Relaxed structures: GeSeTe

Hydrostatic pressure was applied to GeSeTe. The atoms and the lattice relaxed at each pressure.

GeSeTe (Immm), unstable to distortion according to a learned potential, relaxed in rVV10 (our DFT code):
{"group": "Immm", "cell": {"a": 3.833, "b": 7.855, "c": 12.386}, "sites": [["Ge", "4i", 0, 0, 0.1386], ["Se", "4j", 0, 0.5, 0.2345], ["Te", "4g", 0, 0.2613, 0]]}

GeSeTe (Immm), unstable to distortion according to a learned potential, relaxed in LDA (VASP):
{"group": "Immm", "cell": {"a": 3.736, "b": 7.59, "c": 12.017}, "sites": [["Ge", "4i", 0, 0, 0.1388], ["Se", "4j", 0, 0.5, 0.2323], ["Te", "4g", 0, 0.2649, 0]]}

GeSeTe (Immm), unstable to distortion according to a learned potential, relaxed in r2SCAN+D3(BJ)-ATM (our DFT code):
{"group": "Immm", "cell": {"a": 3.763, "b": 7.827, "c": 12.34}, "sites": [["Ge", "4i", 0, 0, 0.1353], ["Se", "4j", 0, 0.5, 0.2415], ["Te", "4g", 0, 0.2544, 0]]}

GeSeTe (Immm), unstable to distortion according to a learned potential, relaxed in HSE06+D3(BJ) (our DFT code):
{"group": "Immm", "cell": {"a": 3.714, "b": 7.579, "c": 12.082}, "sites": [["Ge", "4i", 0, 0, 0.1365], ["Se", "4j", 0, 0.5, 0.2374], ["Te", "4g", 0, 0.2608, 0]]}

GeSeTe (Immm), at 1.5 GPa, relaxed in r2SCAN+D3(BJ) (our DFT code):
{"group": "Immm", "cell": {"a": 3.717, "b": 7.605, "c": 12.161}, "sites": [["Ge", "4i", 0, 0, 0.1364], ["Se", "4j", 0, 0.5, 0.238], ["Te", "4g", 0, 0.2611, 0]]}

GeSeTe (Immm), at 1.5 GPa, relaxed in rVV10 (our DFT code):
{"group": "Immm", "cell": {"a": 3.769, "b": 7.67, "c": 12.321}, "sites": [["Ge", "4i", 0, 0, 0.1387], ["Se", "4j", 0, 0.5, 0.2328], ["Te", "4g", 0, 0.2671, 0]]}

GeSeTe (Immm), at 1.5 GPa, relaxed in r2SCAN+D3(BJ)-ATM (our DFT code):
{"group": "Immm", "cell": {"a": 3.722, "b": 7.623, "c": 12.178}, "sites": [["Ge", "4i", 0, 0, 0.1363], ["Se", "4j", 0, 0.5, 0.2383], ["Te", "4g", 0, 0.2605, 0]]}

GeSeTe (Immm), at 1.5 GPa, relaxed in HSE06+D3(BJ) (our DFT code):
{"group": "Immm", "cell": {"a": 3.675, "b": 7.438, "c": 11.97}, "sites": [["Ge", "4i", 0, 0, 0.1373], ["Se", "4j", 0, 0.5, 0.2352], ["Te", "4g", 0, 0.2649, 0]]}

GeSeTe (Immm), at 1.5 GPa, relaxed in LDA (SIESTA):
{"group": "Immm", "cell": {"a": 3.698, "b": 7.51, "c": 12.086}, "sites": [["Ge", "4i", 0, 0, 0.1385], ["Se", "4j", 0, 0.5, 0.23], ["Te", "4g", 0, 0.2698, 0]]}

GeSeTe (Immm), at 3 GPa, relaxed in r2SCAN+D3(BJ) (our DFT code):
{"group": "Immm", "cell": {"a": 3.679, "b": 7.478, "c": 12.053}, "sites": [["Ge", "4i", 0, 0, 0.137], ["Se", "4j", 0, 0.5, 0.2359], ["Te", "4g", 0, 0.2647, 0]]}

GeSeTe (Immm), at 3 GPa, relaxed in rVV10 (our DFT code):
{"group": "Immm", "cell": {"a": 3.692, "b": 7.543, "c": 12.302}, "sites": [["Ge", "4i", 0, 0, 0.1386], ["Se", "4j", 0, 0.5, 0.2311], ["Te", "4g", 0, 0.2716, 0]]}

GeSeTe (Immm), at 3 GPa, relaxed in r2SCAN+D3(BJ)-ATM (our DFT code):
{"group": "Immm", "cell": {"a": 3.683, "b": 7.491, "c": 12.067}, "sites": [["Ge", "4i", 0, 0, 0.1369], ["Se", "4j", 0, 0.5, 0.2362], ["Te", "4g", 0, 0.2644, 0]]}

GeSeTe (Immm), at 3 GPa, relaxed in HSE06+D3(BJ) (our DFT code):
{"group": "Immm", "cell": {"a": 3.64, "b": 7.337, "c": 11.886}, "sites": [["Ge", "4i", 0, 0, 0.1377], ["Se", "4j", 0, 0.5, 0.2336], ["Te", "4g", 0, 0.2677, 0]]}

GeSeTe (Immm), at 3 GPa, relaxed in LDA (SIESTA):
{"group": "Immm", "cell": {"a": 3.61, "b": 7.397, "c": 12.105}, "sites": [["Ge", "4i", 0, 0, 0.1382], ["Se", "4j", 0, 0.5, 0.2283], ["Te", "4g", 0, 0.2746, 0]]}

GeSeTe (Immm), at 4.5 GPa, relaxed in r2SCAN+D3(BJ) (our DFT code):
{"group": "Immm", "cell": {"a": 3.643, "b": 7.38, "c": 11.967}, "sites": [["Ge", "4i", 0, 0, 0.1374], ["Se", "4j", 0, 0.5, 0.2342], ["Te", "4g", 0, 0.2674, 0]]}

GeSeTe (Immm), at 4.5 GPa, relaxed in LDA (VASP):
{"group": "Immm", "cell": {"a": 3.516, "b": 7.262, "c": 11.991}, "sites": [["Ge", "4i", 0, 0, 0.1387], ["Se", "4j", 0, 0.5, 0.2269], ["Te", "4g", 0, 0.2772, 0]]}

GeSeTe (Immm), at 4.5 GPa, relaxed in r2SCAN+D3(BJ)-ATM (our DFT code):
{"group": "Immm", "cell": {"a": 3.648, "b": 7.391, "c": 11.98}, "sites": [["Ge", "4i", 0, 0, 0.1374], ["Se", "4j", 0, 0.5, 0.2344], ["Te", "4g", 0, 0.2671, 0]]}

GeSeTe (Immm), at 4.5 GPa, relaxed in HSE06+D3(BJ) (our DFT code):
{"group": "Immm", "cell": {"a": 3.606, "b": 7.254, "c": 11.813}, "sites": [["Ge", "4i", 0, 0, 0.1381], ["Se", "4j", 0, 0.5, 0.232], ["Te", "4g", 0, 0.2698, 0]]}
